Orthorhombic Tl4ClBr3 from first principles

The starting structure is that of TlBr (Pm-3m), with 1/4 of the Br replaced by Cl in one ordered arrangement.

We optimised the atoms and lattice with plane-wave PBE in GPAW, keeping the symmetry. We then ran the hybrid HSE06@PBE (GPAW) and RPBE (Quantum ESPRESSO) on the result. For comparison we relaxed it with the machine-learned potential PET-MAD-S 1.6.

Computing times, on virtual CPUs of a shared server
Method | k-points | One run
PBE (GPAW) | 4×4×7 | 3.9 min on 2 CPUs
RPBE (Quantum ESPRESSO) | 4×4×7 | not given
HSE06@PBE (GPAW) | 2×2×4 | 2.5 min on 2 CPUs
PET-MAD-S 1.6 | n/a | under 1 s on 1 CPU
One run is the wall time to compute the 8-atom cell from scratch, at fixed geometry with those k-points, plus any analysis of its bands, orbitals and charges, which differs between methods.

A machine-learned potential finds that this structure, once disturbed, distorts and gains at least 25 meV per atom. Spin-orbit coupling is left out of the properties listed below, though the crystal holds Tl. The formation energy's elemental references include the Br2 molecule.

The crystal is orthorhombic, Cmmm (No. 65), with a = 8.013 Å, b = 16.023 Å, c = 4.008 Å. Its sites are Cl 2d (0, 0, 1/2); Br 4j (0, 0.2510, 1/2), 2c (0, 1/2, 1/2); Tl 8p (0.244, 0.1227, 0).

Property | Method and value
Band gap (eV) | PBE gives 1.97, HSE06@PBE gives 2.64, RPBE gives 2.18
Formation energy (eV/atom) | PBE gives −0.917, PET-MAD-S 1.6 gives −1.111
Volume per atom (Å³) | PBE gives 32.16, PET-MAD-S 1.6 gives 31.23
Bulk modulus (GPa) | PET-MAD-S 1.6 gives 21

In PBE the gap is direct; the valence edge is mainly Br p and Tl s; the conduction edge is mainly Tl p. mBJ in the program VASP has no result, as it failed a test of convergence.

At 0 K, PET-MAD-S 1.6 finds no imaginary vibration in a supercell of 16 atoms.